Computed properties of HfZr (Cm)

HfZr was built from HfTi (Cm; itself made from Ti by substitution) by replacing Ti by Zr.

How was it computed?
The DFT code relaxed the cell in PBEsol, with the DFT code's soft PAW datasets, plane waves to 420 eV, Gaussian smearing of 0.1 eV. A copy was also relaxed with the machine-learned potential PET-MAD-S 1.6.

Computing times, on virtual CPUs of a shared Intel Xeon (Granite Rapids) server
Method | k-points | One run
PBEsol | 12×12×5 | 3.7 min on 2 CPUs
PET-MAD-S 1.6 | n/a | under 1 s on 1 CPU
One run is the wall time to compute the 6-atom cell from scratch, at fixed geometry with those k-points, plus any analysis of its bands, orbitals and charges, which differs between methods.

The density of states is a broadened average over interpolated bands, and can be 20% or more from the value at the Fermi level itself.

Where are the atoms?
The crystal is monoclinic (Cm). Its primitive cell in JSON:
{"lattice_angstrom": [[5.7694, -1.5862, -0.0143], [5.7694, 1.5862, -0.0143], [-1.7923, 0.0, 7.2318]], "species": ["Zr", "Zr", "Zr", "Hf", "Hf", "Hf"], "fractional": [[0.8053, 0.8053, 0.861], [0.4742, 0.4742, 0.1946], [0.8595, 0.8595, 0.4723], [0.5298, 0.5298, 0.8058], [0.1939, 0.1939, 0.1388], [0.1374, 0.1374, 0.5275]]}

What is known of its stability?
At 0 K, PET-MAD-S 1.6 finds no imaginary vibration in a supercell of 48 atoms.

What does the calculation predict?
Property | PBEsol | PET-MAD-S 1.6
Formation energy (eV/atom) | 0.000 | −0.010
Volume per atom (Å³) | 22.05 | 23.05
Bulk modulus (GPa) | n/a | 85
Density of states at E_F (states/eV per atom) | 0.91 | n/a

It has no band gap in PBEsol, and the states at the Fermi level are mainly Zr d and Hf d.